Relaxed structures: CeNiSn

Hydrostatic pressure was applied to CeNiSn. The atoms and the lattice relaxed at each pressure.

CeNiSn (P63/mmc), unstable to distortion according to a learned potential, relaxed in r2SCAN (VASP):
{"group": "P6_3/mmc", "cell": {"a": 4.45, "c": 7.696}, "sites": [["Ce", "2a", 0, 0, 0], ["Ni", "2c", "1/3", "2/3", 0.25], ["Sn", "2d", "1/3", "2/3", 0.75]]}

CeNiSn (P63/mmc), at 0.5 GPa, relaxed in r2SCAN (VASP):
{"group": "P6_3/mmc", "cell": {"a": 4.446, "c": 7.663}, "sites": [["Ce", "2a", 0, 0, 0], ["Ni", "2c", "1/3", "2/3", 0.25], ["Sn", "2d", "1/3", "2/3", 0.75]]}

CeNiSn (P63/mmc), at 0.5 GPa, relaxed in PBEsol (VASP):
{"group": "P6_3/mmc", "cell": {"a": 4.437, "c": 7.374}, "sites": [["Ce", "2a", 0, 0, 0], ["Ni", "2c", "1/3", "2/3", 0.25], ["Sn", "2d", "1/3", "2/3", 0.75]]}

CeNiSn (P63/mmc), at 1 GPa, relaxed in r2SCAN (VASP):
{"group": "P6_3/mmc", "cell": {"a": 4.442, "c": 7.631}, "sites": [["Ce", "2a", 0, 0, 0], ["Ni", "2c", "1/3", "2/3", 0.25], ["Sn", "2d", "1/3", "2/3", 0.75]]}

CeNiSn (P63/mmc), at 1 GPa, relaxed in PBEsol (VASP):
{"group": "P6_3/mmc", "cell": {"a": 4.435, "c": 7.335}, "sites": [["Ce", "2a", 0, 0, 0], ["Ni", "2c", "1/3", "2/3", 0.25], ["Sn", "2d", "1/3", "2/3", 0.75]]}

CeNiSn (P63/mmc), at 1.5 GPa, relaxed in r2SCAN (VASP):
{"group": "P6_3/mmc", "cell": {"a": 4.438, "c": 7.598}, "sites": [["Ce", "2a", 0, 0, 0], ["Ni", "2c", "1/3", "2/3", 0.25], ["Sn", "2d", "1/3", "2/3", 0.75]]}

CeNiSn (P63/mmc), at 1.5 GPa, relaxed in PBEsol (VASP):
{"group": "P6_3/mmc", "cell": {"a": 4.433, "c": 7.297}, "sites": [["Ce", "2a", 0, 0, 0], ["Ni", "2c", "1/3", "2/3", 0.25], ["Sn", "2d", "1/3", "2/3", 0.75]]}
